Computed properties of Fe7GaAl4 (P-3m1)

The starting structure is a calculated one from the Alexandria database (agm006077178).

Structure relaxed by PBEsol in our DFT code. Also run on that structure: the hybrid HSE06 (our DFT code). Relaxed separately: the machine-learned potential PET-OMat-S.

Computing times, on virtual CPUs of a shared AMD EPYC server
Method | k-points | One run
PBEsol (our DFT code) | 9×9×3 | 57 s on 1 CPU
r2SCAN (VASP) | 9×9×3 | not given
mBEEF (VASP) | 9×9×3 | not given
HSE06 (our DFT code) | 9×9×3 | 59 s on 12 CPUs
HISS (our DFT code) | 9×9×3 | 54 s on 12 CPUs
PET-OMat-S | n/a | under 1 s on 1 CPU
PBEsol+DMFT (w2dynamics) | 10×10×4 | not given
One run is the wall time to compute the 12-atom cell from scratch, at fixed geometry with those k-points, plus any analysis of its bands, orbitals and charges, which differs between methods. DMFT's k-points and times are for primitive cells, which can have fewer atoms, and one run covers its bands and all the iterations of its loop.

HSE06 tends to make a metal's bands too wide and its moments too large, so a GGA is often nearer to measurement. The density of states is a broadened average over interpolated bands, and can be 20% or more from the value at the Fermi level itself. Bulk Fe7GaAl4 was computed with parallel spins. At its relaxed geometry under PBEsol, the lower of two antiparallel starts ends within 15 meV per magnetic atom, so the true order is left open.

Property | PBEsol | HSE06 | PET-OMat-S
Formation energy (eV/atom) | −0.232 | n/a | −0.228
Spin moment per atom (μB) | 1.05 | 1.50 | n/a
Volume per atom (Å³) | 11.90 | n/a | 12.29
Bulk modulus (GPa) | 154 | n/a | 119
Density of states within 0.4 eV of E_F (states/eV per atom) | 0.82 | 0.31 | n/a
Shear modulus (GPa) | 75 | n/a | 59

It has no band gap in PBEsol, and the states at the Fermi level are mainly Fe d. It has none in HSE06 or HISS either. Dynamical mean-field theory (PBEsol+DMFT in w2dynamics; U = 6.6 eV and J = 0.82 eV on Fe d) describes the paramagnet at 600 K. Such results depend on U and J. The paramagnet is a metal whose quasiparticles are damped, so its mass enhancement is rough. It has a mass enhancement of 3.0 and unscreened d moments of up to 1.4 μB.

At 0 K, PBEsol finds no imaginary vibration at the zone centre.

The crystal is trigonal (P-3m1). Its primitive cell in fractional coordinates:
a, b, c = 4.043, 4.043, 10.088 Å; α, β, γ = 90°, 90°, 120°
Al 0.3333 0.6667 0.6655
Al 0.6667 0.3333 0.3345
Al 0.3333 0.6667 0.9233
Al 0.6667 0.3333 0.0767
Fe 0 0 0
Fe 0 0 0.2374
Fe 0 0 0.7626
Fe 0.3333 0.6667 0.1818
Fe 0.6667 0.3333 0.8182
Fe 0.3333 0.6667 0.4212
Fe 0.6667 0.3333 0.5788
Ga 0 0 0.5